Relaxed structures: TiMo3Se3Te5

In TiMo3Se3Te5, one Se atom in 9 (site 3 of 3) was replaced by As, Br or Bi. All runs used one cell of 36 atoms, in which the atoms and the lattice relaxed.

As substituting for Se (site 3 of 3) in TiMo3Se3Te5 (P3m1), 1 in 9, relaxed in rev-vdW-DF2 (VASP):
{"group": "P31m", "cell": {"a": 6.051, "c": 26.916}, "sites": [["As", "1a", 0, 0, 0.4385], ["Mo", "1a", 0, 0, 0.6221], ["Mo", "2b", "1/3", "2/3", 0.6217], ["Mo", "3c", 0, 0.3333, 0.8671], ["Mo", "3c", 0, 0.3356, 0.3815], ["Se", "1a", 0, 0, 0.808], ["Se", "2b", "1/3", "2/3", 0.4397], ["Se", "2b", "1/3", "2/3", 0.808], ["Se", "3c", 0, 0.3331, 0.1918], ["Te", "1a", 0, 0, 0.3134], ["Te", "1a", 0, 0, 0.9359], ["Te", "2b", "1/3", "2/3", 0.312], ["Te", "2b", "1/3", "2/3", 0.9359], ["Te", "3c", 0, 0.3317, 0.5539], ["Te", "3c", 0, 0.3335, 0.0634], ["Te", "3c", 0, 0.3338, 0.6898], ["Ti", "1a", 0, 0, 0.135], ["Ti", "2b", "1/3", "2/3", 0.1352]]}

Br substituting for Se (site 3 of 3) in TiMo3Se3Te5 (P3m1), 1 in 9, relaxed in rev-vdW-DF2 (VASP):
{"group": "P31m", "cell": {"a": 6.048, "c": 27.042}, "sites": [["Br", "1a", 0, 0, 0.4363], ["Mo", "1a", 0, 0, 0.6237], ["Mo", "2b", "1/3", "2/3", 0.6236], ["Mo", "3c", 0, 0.3333, 0.8693], ["Mo", "3c", 0, 0.3459, 0.376], ["Se", "1a", 0, 0, 0.8104], ["Se", "2b", "1/3", "2/3", 0.4353], ["Se", "2b", "1/3", "2/3", 0.8104], ["Se", "3c", 0, 0.3332, 0.1923], ["Te", "1a", 0, 0, 0.3094], ["Te", "1a", 0, 0, 0.9378], ["Te", "2b", "1/3", "2/3", 0.3062], ["Te", "2b", "1/3", "2/3", 0.9378], ["Te", "3c", 0, 0.3334, 0.6916], ["Te", "3c", 0, 0.3334, 0.0646], ["Te", "3c", 0, 0.3335, 0.5562], ["Ti", "1a", 0, 0, 0.1353], ["Ti", "2b", "1/3", "2/3", 0.1354]]}

Bi substituting for Se (site 3 of 3) in TiMo3Se3Te5 (P3m1), 1 in 9, relaxed in rev-vdW-DF2 (VASP):
{"group": "P31m", "cell": {"a": 6.078, "c": 27.085}, "sites": [["Bi", "1a", 0, 0, 0.4389], ["Mo", "1a", 0, 0, 0.6244], ["Mo", "2b", "1/3", "2/3", 0.6239], ["Mo", "3c", 0, 0.3333, 0.8679], ["Mo", "3c", 0, 0.3914, 0.3777], ["Se", "1a", 0, 0, 0.8093], ["Se", "2b", "1/3", "2/3", 0.4405], ["Se", "2b", "1/3", "2/3", 0.8093], ["Se", "3c", 0, 0.3331, 0.1894], ["Te", "1a", 0, 0, 0.3253], ["Te", "1a", 0, 0, 0.936], ["Te", "2b", "1/3", "2/3", 0.3047], ["Te", "2b", "1/3", "2/3", 0.936], ["Te", "3c", 0, 0.3316, 0.5569], ["Te", "3c", 0, 0.3332, 0.0624], ["Te", "3c", 0, 0.334, 0.6915], ["Ti", "1a", 0, 0, 0.1334], ["Ti", "2b", "1/3", "2/3", 0.1332]]}
